Relaxed structures: GeSi5

Films of GeSi5 were cut with (010) or (100) faces. Hydrogen caps every broken bond. Indices refer to the conventional cell of the ordered crystal (Imm2). On the cubic axes of the simpler crystal in which Si and Ge aren't told apart, (010) is of the type {110} and (100) is of the type {110}. The in-plane lattice was held at the bulk's, and all atoms relaxed.

The (010) surface of GeSi5 (Imm2), 11.7 Å film, hydrogen-capped, relaxed in PBE (GPAW):
16
Lattice="3.9046 0.0002 0 -0.0003 5.5169 0 0 0 25.1951" pbc="T T F"
H 1.952 0.537 6.487
H 0 3.646 6.535
Si 1.952 1.412 7.714
Si 0 2.741 7.741
Si 0 4.091 9.678
Ge 1.952 5.512 9.674
Si 0 2.754 11.63
Si 1.952 1.397 11.655
Si 0 4.156 13.54
Si 1.952 5.512 13.565
Si 1.952 1.333 15.517
Ge 0 2.753 15.521
Si 0 4.171 17.481
Si 1.952 5.499 17.454
H 1.952 0.888 18.66
H 0 3.296 18.708
